Relaxed structures: TaWMoRu

In TaWMoRu, every Ru atom was replaced by Rh or Ir. Each began in the structure of TaWMoRu, and the atoms and the lattice relaxed within its symmetry.

TaWMoRu (F-43m), relaxed in vdW-DF-cx (SIESTA):
{"group": "F-43m", "cell": {"a": 6.296}, "sites": [["Mo", "4b", 0, 0, 0.5], ["Ru", "4a", 0, 0, 0], ["Ta", "4c", 0.25, 0.25, 0.25], ["W", "4d", 0.25, 0.25, 0.75]]}

TaWMoRh (F-43m), relaxed in vdW-DF-cx (SIESTA):
{"group": "F-43m", "cell": {"a": 6.31}, "sites": [["Mo", "4b", 0, 0, 0.5], ["Rh", "4a", 0, 0, 0], ["Ta", "4c", 0.25, 0.25, 0.25], ["W", "4d", 0.25, 0.25, 0.75]]}

TaWMoIr (F-43m), unstable to distortion according to a learned potential, relaxed in vdW-DF-cx (SIESTA):
{"group": "F-43m", "cell": {"a": 6.32}, "sites": [["Ir", "4a", 0, 0, 0], ["Mo", "4b", 0, 0, 0.5], ["Ta", "4c", 0.25, 0.25, 0.25], ["W", "4d", 0.25, 0.25, 0.75]]}
